Relaxed structures: InP

In InP, a fraction x of the P atoms was replaced by Sb. Every composition used one cell of 8 atoms with 4 of these sites, and the atoms and the lattice relaxed.

InP (F-43m), relaxed in r2SCAN (our DFT code):
{"group": "F-43m", "cell": {"a": 5.907}, "sites": [["In", "4a", 0, 0, 0], ["P", "4d", 0.25, 0.25, 0.75]]}

InP (F-43m), relaxed in WC (Quantum ESPRESSO):
{"group": "F-43m", "cell": {"a": 5.879}, "sites": [["In", "4a", 0, 0, 0], ["P", "4d", 0.25, 0.25, 0.75]]}

In4SbP3 (P-43m), relaxed in r2SCAN (our DFT code):
{"group": "P-43m", "cell": {"a": 6.069}, "sites": [["In", "4e", 0.2383, 0.2383, 0.7617], ["P", "3d", 0, 0, 0.5], ["Sb", "1b", 0.5, 0.5, 0.5]]}

In2SbP (P-4m2), relaxed in r2SCAN (our DFT code):
{"group": "P-4m2", "cell": {"a": 4.399, "c": 6.247}, "sites": [["In", "2g", 0, 0.5, 0.2254], ["P", "1b", 0.5, 0.5, 0], ["Sb", "1d", 0, 0, 0.5]]}

In2SbP (P-4m2), relaxed in WC (Quantum ESPRESSO):
{"group": "P-4m2", "cell": {"a": 4.373, "c": 6.224}, "sites": [["In", "2g", 0, 0.5, 0.2248], ["P", "1b", 0.5, 0.5, 0], ["Sb", "1d", 0, 0, 0.5]]}

In4Sb3P (P-43m), relaxed in r2SCAN (our DFT code):
{"group": "P-43m", "cell": {"a": 6.391}, "sites": [["In", "4e", 0.2371, 0.2371, 0.2371], ["P", "1a", 0, 0, 0], ["Sb", "3c", 0, 0.5, 0.5]]}

InSb (F-43m), relaxed in WC (Quantum ESPRESSO):
{"group": "F-43m", "cell": {"a": 6.516}, "sites": [["In", "4a", 0, 0, 0], ["Sb", "4d", 0.25, 0.25, 0.75]]}
